Relaxed structures: Pt5Sn

One point defect at a time was put into Pt5Sn: Pt vacancy (site 3 of 3); B interstitial. The perfect cell has 36 atoms. Its lattice was held, and the atoms relaxed.

A neutral Pt vacancy (site 3 of 3) in Pt5Sn (C2/m), 36-atom cell, relaxed in r2SCAN:
35
Lattice="-2.7526 6.0892 -5.3957 2.7526 6.0892 5.3957 8.7506 0 0.0019" pbc="T T T"
Pt -2.746 6.089 -5.389
Pt -0.061 6.089 -4.466
Pt -1.793 4.113 -3.598
Pt 2.655 6.089 -3.611
Pt -1.793 8.065 -3.598
Sn 0.766 4.14 -2.678
Sn 0.766 8.038 -2.678
Sn 5.327 6.089 -2.629
Pt 7.807 2.047 -1.788
Pt 3.44 4.065 -1.768
Pt 3.44 8.113 -1.768
Pt 7.807 10.132 -1.788
Pt 1.714 2.032 -0.878
Pt 6.119 4.111 -0.904
Pt 1.649 6.089 -0.948
Pt 6.119 8.068 -0.904
Pt 1.714 10.147 -0.878
Pt -0.022 4.091 -0.051
Pt -0.022 8.087 -0.051
Pt 4.377 2.026 0.016
Pt 4.364 6.089 0.018
Pt 4.377 10.153 0.016
Pt 7.02 6.089 0.834
Pt 7.058 2.069 0.899
Pt 2.625 4.062 0.889
Pt 2.625 8.117 0.889
Pt 7.058 10.11 0.899
Pt 9.635 6.089 1.743
Pt 5.275 4.043 1.79
Pt 5.275 8.136 1.79
Sn 7.932 4.057 2.7
Sn 3.542 6.089 2.706
Sn 7.932 8.121 2.7
Pt 6.204 6.089 3.596
Pt 8.867 6.089 4.511

A neutral Pt vacancy (site 3 of 3) in Pt5Sn (C2/m), 36-atom cell, relaxed in PBEsol:
35
Lattice="-2.7372 6.0466 -5.3658 2.7372 6.0466 5.3658 8.7216 0 -0.0084" pbc="T T T"
Pt -2.73 6.047 -5.362
Pt -0.073 6.047 -4.464
Pt -1.789 4.072 -3.588
Pt 2.632 6.047 -3.595
Pt -1.789 8.021 -3.588
Sn 0.759 4.12 -2.662
Sn 0.759 7.974 -2.662
Sn 5.323 6.047 -2.622
Pt 7.79 2.029 -1.784
Pt 3.437 4.042 -1.764
Pt 3.437 8.051 -1.764
Pt 7.79 10.065 -1.784
Pt 1.718 2.023 -0.88
Pt 6.106 4.071 -0.899
Pt 1.66 6.047 -0.928
Pt 6.106 8.022 -0.899
Pt 1.718 10.071 -0.88
Pt 4.361 2.012 0.01
Pt -0.02 4.059 -0.043
Pt 4.353 6.047 0.011
Pt -0.02 8.034 -0.043
Pt 4.361 10.082 0.01
Pt 6.987 6.047 0.82
Pt 7.023 2.043 0.884
Pt 2.614 4.034 0.88
Pt 2.614 8.059 0.88
Pt 7.023 10.051 0.884
Pt 9.599 6.047 1.726
Pt 5.256 4.01 1.772
Pt 5.256 8.084 1.772
Sn 7.903 4.027 2.677
Sn 3.531 6.047 2.686
Sn 7.903 8.066 2.677
Pt 6.182 6.047 3.569
Pt 8.834 6.047 4.482

A neutral B interstitial in Pt5Sn (C2/m), 36-atom cell, relaxed in r2SCAN:
{"group": "C2/m", "cell": {"a": 12.115, "b": 12.178, "c": 8.751, "beta": 117.04}, "sites": [["B", "2d", 0, 0.5, 0.5], ["Pt", "2b", 0, 0.5, 0], ["Pt", "2c", 0, 0, 0.5], ["Pt", "4g", 0, 0.1666, 0], ["Pt", "4h", 0, 0.3276, 0.5], ["Pt", "4i", 0.0803, 0, 0.248], ["Pt", "4i", 0.0888, 0.5, 0.7622], ["Pt", "4i", 0.1636, 0, 0.0008], ["Pt", "4i", 0.1744, 0.5, 0.5024], ["Pt", "8j", 0.0836, 0.3332, 0.2489], ["Pt", "8j", 0.0841, 0.1648, 0.7513], ["Pt", "8j", 0.1642, 0.1665, 0.4975], ["Pt", "8j", 0.1646, 0.3321, 0.9979], ["Sn", "4i", 0.2494, 0, 0.7538], ["Sn", "8j", 0.247, 0.1698, 0.2475]]}

A neutral B interstitial in Pt5Sn (C2/m), 36-atom cell, relaxed in PBEsol:
{"group": "C2/m", "cell": {"a": 12.047, "b": 12.093, "c": 8.722, "beta": 116.97}, "sites": [["B", "2d", 0, 0.5, 0.5], ["Pt", "2b", 0, 0.5, 0], ["Pt", "2c", 0, 0, 0.5], ["Pt", "4g", 0, 0.1666, 0], ["Pt", "4h", 0, 0.327, 0.5], ["Pt", "4i", 0.0802, 0, 0.2486], ["Pt", "4i", 0.0887, 0.5, 0.7629], ["Pt", "4i", 0.1634, 0, 0.0008], ["Pt", "4i", 0.1744, 0.5, 0.5019], ["Pt", "8j", 0.083, 0.3331, 0.2494], ["Pt", "8j", 0.0838, 0.1649, 0.7519], ["Pt", "8j", 0.1641, 0.1665, 0.4978], ["Pt", "8j", 0.1645, 0.332, 0.9986], ["Sn", "4i", 0.2495, 0, 0.754], ["Sn", "8j", 0.2474, 0.1694, 0.2479]]}
